Relaxed structures: SrNiGa3

In SrNiGa3, every Ni atom was replaced by Rh, Ir or Au. Each began in the structure of SrNiGa3, and the atoms and the lattice relaxed within its symmetry.

SrNiGa3 (I4mm), relaxed in LDA (VASP):
{"group": "I4mm", "cell": {"a": 4.219, "c": 10.157}, "sites": [["Ga", "2a", 0, 0, 0.403], ["Ga", "4b", 0, 0.5, 0.2418], ["Ni", "2a", 0, 0, 0.6342], ["Sr", "2a", 0, 0, 0.9995]]}

SrNiGa3 (I4mm), relaxed in OFR2 (VASP):
{"group": "I4mm", "cell": {"a": 4.26, "c": 10.272}, "sites": [["Ga", "2a", 0, 0, 0.4022], ["Ga", "4b", 0, 0.5, 0.2422], ["Ni", "2a", 0, 0, 0.6342], ["Sr", "2a", 0, 0, 0.9996]]}

SrNiGa3 (I4mm), relaxed in SCAN (GPAW):
{"group": "I4mm", "cell": {"a": 4.302, "c": 10.242}, "sites": [["Ga", "2a", 0, 0, 0.4052], ["Ga", "4b", 0, 0.5, 0.2398], ["Ni", "2a", 0, 0, 0.6367], ["Sr", "2a", 0, 0, 0.9988]]}

SrRhGa3 (I4mm), relaxed in LDA (VASP):
{"group": "I4mm", "cell": {"a": 4.283, "c": 10.453}, "sites": [["Ga", "2a", 0, 0, 0.3983], ["Ga", "4b", 0, 0.5, 0.2462], ["Rh", "2a", 0, 0, 0.6303], ["Sr", "2a", 0, 0, 0.9993]]}

SrRhGa3 (I4mm), relaxed in SCAN (GPAW):
{"group": "I4mm", "cell": {"a": 4.376, "c": 10.477}, "sites": [["Ga", "2a", 0, 0, 0.4014], ["Ga", "4b", 0, 0.5, 0.2435], ["Rh", "2a", 0, 0, 0.6334], ["Sr", "2a", 0, 0, 0.9985]]}

SrRhGa3 (I4mm), relaxed in HSE06 (our DFT code):
{"group": "I4mm", "cell": {"a": 4.392, "c": 10.591}, "sites": [["Ga", "2a", 0, 0, 0.4015], ["Ga", "4b", 0, 0.5, 0.2436], ["Rh", "2a", 0, 0, 0.633], ["Sr", "2a", 0, 0, 0.9987]]}

SrIrGa3 (I4mm), relaxed in PBEsol (our DFT code):
{"group": "I4mm", "cell": {"a": 4.357, "c": 10.519}, "sites": [["Ga", "2a", 0, 0, 0.3997], ["Ga", "4b", 0, 0.5, 0.2452], ["Ir", "2a", 0, 0, 0.631], ["Sr", "2a", 0, 0, 0.9993]]}

SrIrGa3 (I4mm), relaxed in LDA (VASP):
{"group": "I4mm", "cell": {"a": 4.31, "c": 10.441}, "sites": [["Ga", "2a", 0, 0, 0.3984], ["Ga", "4b", 0, 0.5, 0.2462], ["Ir", "2a", 0, 0, 0.6301], ["Sr", "2a", 0, 0, 0.9994]]}

SrIrGa3 (I4mm), relaxed in SCAN (GPAW):
{"group": "I4mm", "cell": {"a": 4.411, "c": 10.384}, "sites": [["Ga", "2a", 0, 0, 0.4026], ["Ga", "4b", 0, 0.5, 0.242], ["Ir", "2a", 0, 0, 0.6349], ["Sr", "2a", 0, 0, 0.9989]]}

SrIrGa3 (I4mm), relaxed in HSE06 (our DFT code):
{"group": "I4mm", "cell": {"a": 4.412, "c": 10.581}, "sites": [["Ga", "2a", 0, 0, 0.4028], ["Ga", "4b", 0, 0.5, 0.243], ["Ir", "2a", 0, 0, 0.6329], ["Sr", "2a", 0, 0, 0.9987]]}

SrAuGa3 (I4mm), relaxed in PBEsol (our DFT code):
{"group": "I4mm", "cell": {"a": 4.327, "c": 11.038}, "sites": [["Au", "2a", 0, 0, 0.6215], ["Ga", "2a", 0, 0, 0.391], ["Ga", "4b", 0, 0.5, 0.2537], ["Sr", "2a", 0, 0, 0.0004]]}

SrAuGa3 (I4mm), relaxed in LDA (VASP):
{"group": "I4mm", "cell": {"a": 4.279, "c": 10.919}, "sites": [["Au", "2a", 0, 0, 0.6216], ["Ga", "2a", 0, 0, 0.3907], ["Ga", "4b", 0, 0.5, 0.2541], ["Sr", "2a", 0, 0, 0.9999]]}

SrAuGa3 (I4mm), relaxed in OFR2 (VASP):
{"group": "I4mm", "cell": {"a": 4.31, "c": 11.022}, "sites": [["Au", "2a", 0, 0, 0.6213], ["Ga", "2a", 0, 0, 0.3903], ["Ga", "4b", 0, 0.5, 0.2541], ["Sr", "2a", 0, 0, 0.0007]]}

SrAuGa3 (I4mm), relaxed in SCAN (GPAW):
{"group": "I4mm", "cell": {"a": 4.342, "c": 11.015}, "sites": [["Au", "2a", 0, 0, 0.6227], ["Ga", "2a", 0, 0, 0.3916], ["Ga", "4b", 0, 0.5, 0.2523], ["Sr", "2a", 0, 0, 0.0015]]}

SrAuGa3 (I4mm), relaxed in HSE06 (our DFT code):
{"group": "I4mm", "cell": {"a": 4.364, "c": 11.213}, "sites": [["Au", "2a", 0, 0, 0.621], ["Ga", "2a", 0, 0, 0.3904], ["Ga", "4b", 0, 0.5, 0.2544], ["Sr", "2a", 0, 0, 0.0001]]}

SrAuGa3 (I4mm), held on the lattice of SrNiGa3, relaxed in r2SCAN (our DFT code):
{"group": "I4mm", "cell": {"a": 4.297, "c": 10.355}, "sites": [["Au", "2a", 0, 0, 0.6247], ["Ga", "2a", 0, 0, 0.3878], ["Ga", "4b", 0, 0.5, 0.2544], ["Sr", "2a", 0, 0, 0.9991]]}

SrAuGa3 (I4mm), held on the lattice of SrNiGa3, relaxed in PBEsol (our DFT code):
{"group": "I4mm", "cell": {"a": 4.268, "c": 10.281}, "sites": [["Au", "2a", 0, 0, 0.6247], ["Ga", "2a", 0, 0, 0.3882], ["Ga", "4b", 0, 0.5, 0.2545], ["Sr", "2a", 0, 0, 0.9984]]}

SrAuGa3 (I4mm), held on the lattice of SrNiGa3, relaxed in LDA (VASP):
{"group": "I4mm", "cell": {"a": 4.219, "c": 10.157}, "sites": [["Au", "2a", 0, 0, 0.6246], ["Ga", "2a", 0, 0, 0.3877], ["Ga", "4b", 0, 0.5, 0.255], ["Sr", "2a", 0, 0, 0.9981]]}

SrAuGa3 (I4mm), held on the lattice of SrNiGa3, relaxed in SCAN (GPAW):
{"group": "I4mm", "cell": {"a": 4.302, "c": 10.242}, "sites": [["Au", "2a", 0, 0, 0.6264], ["Ga", "2a", 0, 0, 0.3889], ["Ga", "4b", 0, 0.5, 0.253], ["Sr", "2a", 0, 0, 0.9991]]}

SrAuGa3 (I4mm), held on the lattice of SrNiGa3, relaxed in HSE06 (our DFT code):
{"group": "I4mm", "cell": {"a": 4.294, "c": 10.488}, "sites": [["Au", "2a", 0, 0, 0.6238], ["Ga", "2a", 0, 0, 0.3891], ["Ga", "4b", 0, 0.5, 0.2548], ["Sr", "2a", 0, 0, 0.9978]]}
